Relaxed structures: BaMg2PtSi

In BaMg2PtSi, every Mg atom was replaced by Al, Ag or Cd. Each began in the structure of BaMg2PtSi, and the atoms and the lattice relaxed within its symmetry.

BaMg2PtSi (I4mm), relaxed in optB86b-vdW (VASP):
{"group": "I4mm", "cell": {"a": 4.537, "c": 11.245}, "sites": [["Ba", "2a", 0, 0, 0.0006], ["Mg", "4b", 0, 0.5, 0.2533], ["Pt", "2a", 0, 0, 0.6122], ["Si", "2a", 0, 0, 0.3943]]}

BaMg2PtSi (I4mm), relaxed in r2SCAN+rVV10 (VASP):
{"group": "I4mm", "cell": {"a": 4.549, "c": 11.174}, "sites": [["Ba", "2a", 0, 0, 0.0008], ["Mg", "4b", 0, 0.5, 0.2534], ["Pt", "2a", 0, 0, 0.612], ["Si", "2a", 0, 0, 0.3942]]}

BaMg2PtSi (I4mm), relaxed in r2SCAN-L (VASP):
{"group": "I4mm", "cell": {"a": 4.534, "c": 11.304}, "sites": [["Ba", "2a", 0, 0, 0], ["Mg", "4b", 0, 0.5, 0.2542], ["Pt", "2a", 0, 0, 0.6124], ["Si", "2a", 0, 0, 0.393]]}

BaMg2PtSi (I4mm), relaxed in HSE06 (our DFT code):
{"group": "I4mm", "cell": {"a": 4.574, "c": 11.214}, "sites": [["Ba", "2a", 0, 0, 0.9998], ["Mg", "4b", 0, 0.5, 0.2539], ["Pt", "2a", 0, 0, 0.611], ["Si", "2a", 0, 0, 0.3951]]}

BaAl2PtSi (I4mm), relaxed in PBEsol (our DFT code):
{"group": "I4mm", "cell": {"a": 4.353, "c": 10.831}, "sites": [["Al", "4b", 0, 0.5, 0.2476], ["Ba", "2a", 0, 0, 0.9906], ["Pt", "2a", 0, 0, 0.63], ["Si", "2a", 0, 0, 0.3978]]}

BaAl2PtSi (I4mm), relaxed in optB86b-vdW (VASP):
{"group": "I4mm", "cell": {"a": 4.37, "c": 10.95}, "sites": [["Al", "4b", 0, 0.5, 0.2478], ["Ba", "2a", 0, 0, 0.9913], ["Pt", "2a", 0, 0, 0.6307], ["Si", "2a", 0, 0, 0.3961]]}

BaAl2PtSi (I4mm), relaxed in r2SCAN+rVV10 (VASP):
{"group": "I4mm", "cell": {"a": 4.356, "c": 10.981}, "sites": [["Al", "4b", 0, 0.5, 0.2477], ["Ba", "2a", 0, 0, 0.992], ["Pt", "2a", 0, 0, 0.6313], ["Si", "2a", 0, 0, 0.3951]]}

BaAl2PtSi (I4mm), relaxed in HSE06 (our DFT code):
{"group": "I4mm", "cell": {"a": 4.361, "c": 11.001}, "sites": [["Al", "4b", 0, 0.5, 0.2472], ["Ba", "2a", 0, 0, 0.9917], ["Pt", "2a", 0, 0, 0.6318], ["Si", "2a", 0, 0, 0.3957]]}

BaAg2PtSi (I4mm), relaxed in PBEsol (our DFT code):
{"group": "I4mm", "cell": {"a": 4.465, "c": 10.607}, "sites": [["Ag", "4b", 0, 0.5, 0.2627], ["Ba", "2a", 0, 0, 0.0152], ["Pt", "2a", 0, 0, 0.5956], ["Si", "2a", 0, 0, 0.3775]]}

BaAg2PtSi (I4mm), relaxed in optB86b-vdW (VASP):
{"group": "I4mm", "cell": {"a": 4.52, "c": 10.635}, "sites": [["Ag", "4b", 0, 0.5, 0.2632], ["Ba", "2a", 0, 0, 0.0151], ["Pt", "2a", 0, 0, 0.5953], ["Si", "2a", 0, 0, 0.3769]]}

BaAg2PtSi (I4mm), relaxed in r2SCAN+rVV10 (VASP):
{"group": "I4mm", "cell": {"a": 4.55, "c": 10.476}, "sites": [["Ag", "4b", 0, 0.5, 0.2638], ["Ba", "2a", 0, 0, 0.0154], ["Pt", "2a", 0, 0, 0.5956], ["Si", "2a", 0, 0, 0.3751]]}

BaAg2PtSi (I4mm), relaxed in HSE06 (our DFT code):
{"group": "I4mm", "cell": {"a": 4.685, "c": 10.205}, "sites": [["Ag", "4b", 0, 0.5, 0.2664], ["Ba", "2a", 0, 0, 0.0173], ["Pt", "2a", 0, 0, 0.5942], ["Si", "2a", 0, 0, 0.3694]]}

BaCd2PtSi (I4mm), relaxed in PBEsol (our DFT code) (doubtful: two programs disagree under PBEsol):
{"group": "I4mm", "cell": {"a": 4.551, "c": 11.061}, "sites": [["Ba", "2a", 0, 0, 0.0051], ["Cd", "4b", 0, 0.5, 0.2552], ["Pt", "2a", 0, 0, 0.6043], ["Si", "2a", 0, 0, 0.3939]]}

BaCd2PtSi (I4mm), relaxed in optB86b-vdW (VASP):
{"group": "I4mm", "cell": {"a": 4.589, "c": 11.19}, "sites": [["Ba", "2a", 0, 0, 0.0054], ["Cd", "4b", 0, 0.5, 0.2554], ["Pt", "2a", 0, 0, 0.6034], ["Si", "2a", 0, 0, 0.3942]]}

BaCd2PtSi (I4mm), relaxed in r2SCAN+rVV10 (VASP):
{"group": "I4mm", "cell": {"a": 4.593, "c": 11.117}, "sites": [["Ba", "2a", 0, 0, 0.0057], ["Cd", "4b", 0, 0.5, 0.2556], ["Pt", "2a", 0, 0, 0.6034], ["Si", "2a", 0, 0, 0.3934]]}

BaCd2PtSi (I4mm), relaxed in r2SCAN-L (VASP):
{"group": "I4mm", "cell": {"a": 4.618, "c": 11.292}, "sites": [["Ba", "2a", 0, 0, 0.0047], ["Cd", "4b", 0, 0.5, 0.2557], ["Pt", "2a", 0, 0, 0.6031], ["Si", "2a", 0, 0, 0.3944]]}

BaCd2PtSi (I4mm), relaxed in HSE06 (our DFT code):
{"group": "I4mm", "cell": {"a": 4.625, "c": 11.164}, "sites": [["Ba", "2a", 0, 0, 0.0047], ["Cd", "4b", 0, 0.5, 0.2559], ["Pt", "2a", 0, 0, 0.6031], ["Si", "2a", 0, 0, 0.394]]}

BaAl2PtSi (I4mm), held on the lattice of BaMg2PtSi, relaxed in r2SCAN (our DFT code):
{"group": "I4mm", "cell": {"a": 4.573, "c": 11.203}, "sites": [["Al", "4b", 0, 0.5, 0.244], ["Ba", "2a", 0, 0, 0.9912], ["Pt", "2a", 0, 0, 0.6363], ["Si", "2a", 0, 0, 0.3981]]}

BaAl2PtSi (I4mm), held on the lattice of BaMg2PtSi, relaxed in PBEsol (our DFT code):
{"group": "I4mm", "cell": {"a": 4.531, "c": 11.142}, "sites": [["Al", "4b", 0, 0.5, 0.2445], ["Ba", "2a", 0, 0, 0.9898], ["Pt", "2a", 0, 0, 0.6338], ["Si", "2a", 0, 0, 0.4011]]}

BaAl2PtSi (I4mm), held on the lattice of BaMg2PtSi, relaxed in optB86b-vdW (VASP):
{"group": "I4mm", "cell": {"a": 4.537, "c": 11.244}, "sites": [["Al", "4b", 0, 0.5, 0.2449], ["Ba", "2a", 0, 0, 0.9909], ["Pt", "2a", 0, 0, 0.6348], ["Si", "2a", 0, 0, 0.3982]]}

BaAl2PtSi (I4mm), held on the lattice of BaMg2PtSi, relaxed in r2SCAN+rVV10 (VASP):
{"group": "I4mm", "cell": {"a": 4.549, "c": 11.175}, "sites": [["Al", "4b", 0, 0.5, 0.2444], ["Ba", "2a", 0, 0, 0.9913], ["Pt", "2a", 0, 0, 0.6357], ["Si", "2a", 0, 0, 0.3979]]}

BaAl2PtSi (I4mm), held on the lattice of BaMg2PtSi, relaxed in HSE06 (our DFT code):
{"group": "I4mm", "cell": {"a": 4.574, "c": 11.215}, "sites": [["Al", "4b", 0, 0.5, 0.2445], ["Ba", "2a", 0, 0, 0.9903], ["Pt", "2a", 0, 0, 0.6368], ["Si", "2a", 0, 0, 0.3976]]}
